Crystal record: Ti3Co2Ni (C2/c)

This crystal was modelled from TiCo (Immm) by replacing 33.3% of the Co by Ni in an ordered pattern.

r2SCAN: meta-GGA DFT (VASP), gave the structure
PBEsol: plane-wave DFT (VASP), relaxed for itself
MACE-MPA-0: machine-learned potential, relaxed for itself

Computing times, on virtual CPUs of a shared Intel Xeon server
Method | k-points | One run
r2SCAN (VASP) | 7×7×7 | 7 min on 16 CPUs
PBEsol (VASP) | 7×7×7 | 3 min on 12 CPUs
MACE-MPA-0 | n/a | under 1 s on 1 CPU
One run is the wall time to compute the 12-atom cell from scratch, at fixed geometry with those k-points, plus any analysis of its bands, orbitals and charges, which differs between methods.

The properties listed below are for a state with no moment on Co or Ni. The density of states is a broadened average over interpolated bands, and can be 20% or more from the value at the Fermi level itself.

Formation energy (eV/atom): r2SCAN gives −0.333, PBEsol gives −0.404, MACE-MPA-0 gives −0.359
Volume per atom (Å³): r2SCAN gives 13.23, PBEsol gives 12.96, MACE-MPA-0 gives 13.54
Bulk modulus (GPa): MACE-MPA-0 gives 158
Density of states within 0.4 eV of E_F (states/eV per atom): r2SCAN gives 0.62, PBEsol gives 0.74

It has no band gap in r2SCAN, and the states at the Fermi level are mainly Ti d and Co d. The force field EAM has no result, as it relaxes the crystal to another structure.

At 0 K, MACE-MPA-0 finds it unstable, with imaginary vibration at the zone centre (down to 34i cm⁻¹). Its r2SCAN energy of mixing from TiCo and TiNi in the Immm structure is −3 meV/atom.

The crystal is monoclinic (C2/c). Its primitive cell in POSCAR format:
Ti3Co2Ni
1.0
2.9495 3.965 0
2.9555 -3.9694 0
-1.4748 -1.9825 -6.7788
Ti Co Ni
6 4 2
Direct
0 0 0
0.5 0.5 0
0.4234 0.75 0.3468
0.9276 0.25 0.3552
0.0724 0.75 0.6448
0.5766 0.25 0.6532
0 0.5 0
0.5 0 0
0.1072 0.25 0.7143
0.8928 0.75 0.2857
0.6089 0.75 0.7178
0.3911 0.25 0.2822